Relaxed structures: Fe5Sb4

One point defect at a time was put into Fe5Sb4: Sb vacancy; Fe interstitial. The perfect cell has 27 atoms. Its lattice was held, and the atoms relaxed.

Fe5Sb4 (I4/m), spin-polarized, relaxed in r2SCAN:
{"group": "I4/m", "cell": {"a": 9.35, "c": 3.88}, "sites": [["Fe", "2a", 0, 0, 0], ["Fe", "8h", 0.0786, 0.1652, 0.5], ["Sb", "8h", 0.0879, 0.7239, 0]]}

A neutral Sb vacancy in Fe5Sb4 (I4/m), 27-atom cell, spin-polarized, relaxed in r2SCAN:
26
Lattice="4.6751 4.6751 5.8198 -4.6751 4.6751 5.8198 -4.6751 -4.6751 5.8198" pbc="T T T"
Fe 0.704 1.452 1.847
Fe -1.614 0.808 2.103
Sb -2.555 -0.955 3.896
Sb -0.72 2.632 3.887
Fe -1.444 0.716 5.82
Fe 0.813 1.63 5.82
Sb -3.626 2.236 5.82
Sb 2.058 4.041 5.82
Fe -5.434 3.201 7.601
Sb -2.555 -0.955 7.744
Sb -0.72 2.632 7.753
Fe -3.114 3.811 7.975
Fe -1.614 0.808 9.536
Sb -2.08 5.554 9.645
Sb -4.046 1.98 9.748
Fe -4.674 4.671 9.701
Fe 0.704 1.452 9.793
Fe -0.759 7.876 9.859
Fe -9.277 0.002 11.64
Sb -0.895 2.515 11.64
Fe -5.431 3.115 11.64
Fe -3.155 3.981 11.64
Sb -4.046 1.98 13.531
Fe -4.674 4.671 13.579
Sb -2.08 5.554 13.635
Fe -3.114 3.811 15.304

A neutral Sb vacancy in Fe5Sb4 (I4/m), 27-atom cell, spin-polarized, relaxed in PBEsol:
26
Lattice="4.6164 4.6164 5.4177 -4.6164 4.6164 5.4177 -4.6164 -4.6164 5.4177" pbc="T T T"
Fe -1.58 0.696 1.869
Sb -2.547 -0.906 3.647
Fe 0.005 0.016 3.643
Sb -0.854 2.589 3.636
Fe -1.584 0.698 5.418
Fe 0.722 1.62 5.418
Sb -3.745 2.07 5.418
Sb 2.099 3.788 5.418
Fe -3.934 -3.064 7.212
Sb -2.547 -0.906 7.188
Fe 0.005 0.016 7.192
Sb -0.854 2.589 7.199
Fe -5.288 3.035 7.236
Fe -3.098 3.914 7.224
Fe -1.58 0.696 8.967
Fe 0.683 1.553 9.041
Sb -2.059 5.484 8.992
Fe -0.671 7.652 9.018
Sb -3.791 2.004 9.077
Fe -9.203 0.011 10.835
Sb -0.873 2.524 10.835
Fe -5.28 3.083 10.835
Fe -3.016 3.933 10.835
Sb -3.791 2.004 12.593
Sb -2.059 5.484 12.679
Fe -3.098 3.914 14.447

A neutral Fe interstitial in Fe5Sb4 (I4/m), 27-atom cell, spin-polarized, relaxed in r2SCAN:
28
Lattice="4.6751 4.6751 5.8198 -4.6751 4.6751 5.8198 -4.6751 -4.6751 5.8198" pbc="T T T"
Fe -1.484 0.684 1.995
Fe 0.791 1.536 1.955
Sb -0.694 2.622 3.762
Sb -2.567 -0.78 3.967
Fe -1.475 0.738 5.889
Fe 0.742 1.56 5.889
Sb -4.019 1.899 5.889
Fe -1.823 3.16 5.889
Sb 2.171 3.829 5.889
Fe -4.588 4.603 5.889
Sb -2.567 -0.78 7.811
Fe -3.146 3.875 7.825
Fe -5.426 3.075 7.908
Sb -0.694 2.622 8.016
Sb -2.072 5.441 9.733
Fe -0.751 7.75 9.69
Fe -7.821 -0.8 9.773
Fe -1.484 0.684 9.783
Fe 0.791 1.536 9.823
Sb -3.814 2.042 9.788
Fe -4.638 4.658 9.753
Sb -6.729 0.953 11.709
Sb -0.803 2.547 11.709
Fe -5.324 3.145 11.709
Fe -3.086 3.957 11.709
Sb -3.814 2.042 13.63
Fe -4.638 4.658 13.664
Sb -2.072 5.441 13.685

A neutral Fe interstitial in Fe5Sb4 (I4/m), 27-atom cell, spin-polarized, relaxed in PBEsol:
28
Lattice="4.6164 4.6164 5.4177 -4.6164 4.6164 5.4177 -4.6164 -4.6164 5.4177" pbc="T T T"
Sb -0.759 2.496 3.384
Sb -2.477 -0.883 3.654
Fe -1.555 0.672 5.482
Fe 0.598 1.609 5.482
Sb -3.862 1.846 5.482
Fe -1.724 3.171 5.482
Sb 2.068 3.674 5.482
Fe -4.556 4.501 5.482
Fe -3.848 -3.028 7.105
Fe 3.029 5.225 7.197
Sb -2.477 -0.883 7.31
Fe -5.233 2.973 7.297
Fe -3.01 3.908 7.309
Sb -0.759 2.496 7.581
Fe -7.626 -0.709 9.073
Sb -3.702 2.043 9.12
Fe -4.604 4.598 9.072
Sb -2.097 5.525 9.08
Fe -0.617 7.59 9.085
Fe -1.587 0.608 9.185
Fe 0.769 1.589 9.277
Sb -6.564 0.991 10.9
Sb -0.951 2.518 10.9
Fe -5.196 3.073 10.9
Fe -3 4.017 10.9
Sb -3.702 2.043 12.68
Fe -4.604 4.598 12.728
Sb -2.097 5.525 12.72
